Relaxed structures: Sr2TiSnO6

In Sr2TiSnO6 at 2.5 GPa, every Ti atom was replaced by Zr, Nb, Hf or Pb. Each began in the structure of Sr2TiSnO6, and the atoms and the lattice relaxed at 2.5 GPa within its symmetry.

Sr2ZrSnO6 (P4/mmm), at 2.5 GPa, relaxed in PBEsol (VASP):
{"group": "P4/mmm", "cell": {"a": 5.753, "c": 4.097}, "sites": [["O", "1b", 0, 0, 0.5], ["O", "1d", 0.5, 0.5, 0.5], ["O", "4j", 0.2515, 0.2515, 0], ["Sn", "1c", 0.5, 0.5, 0], ["Sr", "2e", 0, 0.5, 0.5], ["Zr", "1a", 0, 0, 0]]}

Sr2NbSnO6 (P4/mmm), at 2.5 GPa, relaxed in PBEsol (VASP):
{"group": "P4/mmm", "cell": {"a": 5.711, "c": 4.022}, "sites": [["Nb", "1a", 0, 0, 0], ["O", "1b", 0, 0, 0.5], ["O", "1d", 0.5, 0.5, 0.5], ["O", "4j", 0.2487, 0.2487, 0], ["Sn", "1c", 0.5, 0.5, 0], ["Sr", "2e", 0, 0.5, 0.5]]}

Sr2HfSnO6 (P4/mmm), at 2.5 GPa, relaxed in PBEsol (VASP):
{"group": "P4/mmm", "cell": {"a": 5.729, "c": 4.075}, "sites": [["Hf", "1a", 0, 0, 0], ["O", "1b", 0, 0, 0.5], ["O", "1d", 0.5, 0.5, 0.5], ["O", "4j", 0.2503, 0.2503, 0], ["Sn", "1c", 0.5, 0.5, 0], ["Sr", "2e", 0, 0.5, 0.5]]}

Sr2PbSnO6 (P4/mmm), at 2.5 GPa, relaxed in PBEsol (VASP):
{"group": "P4/mmm", "cell": {"a": 5.831, "c": 4.123}, "sites": [["O", "1b", 0, 0, 0.5], ["O", "1d", 0.5, 0.5, 0.5], ["O", "4j", 0.2555, 0.2555, 0], ["Pb", "1a", 0, 0, 0], ["Sn", "1c", 0.5, 0.5, 0], ["Sr", "2e", 0, 0.5, 0.5]]}
